Relaxed structures: ZnZr

One point defect at a time was put into ZnZr: Zr vacancy; O interstitial. The perfect cell has 32 atoms. Its lattice was held, and the atoms relaxed.

A neutral Zr vacancy in ZnZr (Pm-3m), 32-atom cell, relaxed in r2SCAN (VASP):
{"group": "Fm-3m", "cell": {"a": 13.299}, "sites": [["Zn", "32f", 0.1215, 0.1215, 0.3785], ["Zn", "32f", 0.1246, 0.1246, 0.1246], ["Zr", "4a", 0, 0, 0], ["Zr", "8c", 0.25, 0.25, 0.25], ["Zr", "24d", 0, 0.25, 0.25], ["Zr", "24e", 0, 0, 0.2542]]}

A neutral Zr vacancy in ZnZr (Pm-3m), 32-atom cell, relaxed in PBEsol (Quantum ESPRESSO):
{"group": "Fm-3m", "cell": {"a": 13.153}, "sites": [["Zn", "32f", 0.1194, 0.1194, 0.3806], ["Zn", "32f", 0.125, 0.125, 0.125], ["Zr", "4a", 0, 0, 0], ["Zr", "8c", 0.25, 0.25, 0.25], ["Zr", "24d", 0, 0.25, 0.25], ["Zr", "24e", 0, 0, 0.2518]]}

A neutral O interstitial in ZnZr (Pm-3m), 32-atom cell, relaxed in r2SCAN (VASP):
{"group": "I4/mmm", "cell": {"a": 9.404, "c": 13.299}, "sites": [["O", "2b", 0, 0, 0.5], ["Zn", "4e", 0, 0, 0.1271], ["Zn", "4e", 0, 0, 0.345], ["Zn", "8g", 0, 0.5, 0.1147], ["Zn", "16m", 0.2485, 0.2485, 0.3749], ["Zr", "8i", 0, 0.2483, 0], ["Zr", "8j", 0, 0.2387, 0.5], ["Zr", "16n", 0, 0.2578, 0.2481]]}

A neutral O interstitial in ZnZr (Pm-3m), 32-atom cell, relaxed in PBEsol (Quantum ESPRESSO):
{"group": "I4/mmm", "cell": {"a": 9.301, "c": 13.153}, "sites": [["O", "2b", 0, 0, 0.5], ["Zn", "4e", 0, 0, 0.1282], ["Zn", "4e", 0, 0, 0.3437], ["Zn", "8g", 0, 0.5, 0.1136], ["Zn", "16m", 0.2486, 0.2486, 0.3749], ["Zr", "8i", 0, 0.2472, 0], ["Zr", "8j", 0, 0.2383, 0.5], ["Zr", "16n", 0, 0.2589, 0.248]]}
